Monoclinic CuGeSiP3 from first principles

The starting structure is a calculated one from the Open Quantum Materials Database.

We optimised the atoms and lattice with plane-wave r2SCAN in our DFT code, keeping the symmetry. For comparison we relaxed it with the machine-learned potential PET-OMAD-S.

Computing times, on virtual CPUs of a shared AMD EPYC server
Method | k-points | One run
r2SCAN (our DFT code) | 11×11×8 | 3.1 min on 1 CPU
r2SCAN (VASP) | 11×11×8 | not given
HSE06 (our DFT code) | 10×10×8 | 94 s on 8 CPUs
PET-OMAD-S | n/a | under 1 s on 1 CPU
One run is the wall time to compute the 6-atom cell from scratch, at fixed geometry with those k-points, plus any analysis of its bands, orbitals and charges, which differs between methods.

The formation energy's elemental references include orthorhombic P. The density of states is a broadened average over interpolated bands, and can be 20% or more from the value at the Fermi level itself.

Monoclinic, Cm (No. 8), with a = 12.358 Å, b = 3.731 Å, c = 5.319 Å, β = 115.4°
Si 2a (0.3381, 0, 0.352)
P 2a (0.8386, 0, 0.097), 2a (0.4966, 0, 0.759), 2a (0.1662, 0, 0.406)
Cu 2a (0.9997, 0, 0.000)
Ge 2a (0.6642, 0, 0.676)

Property | Method and value
Formation energy (eV/atom) | r2SCAN gives −0.202, PET-OMAD-S gives −0.174
Volume per atom (Å³) | r2SCAN gives 18.47, PET-OMAD-S gives 18.31
Bulk modulus (GPa) | PET-OMAD-S gives 94
Density of states at E_F (states/eV per atom) | r2SCAN gives 0.05

It has no band gap in r2SCAN.

At 0 K, PET-OMAD-S finds no imaginary vibration in a supercell of 48 atoms.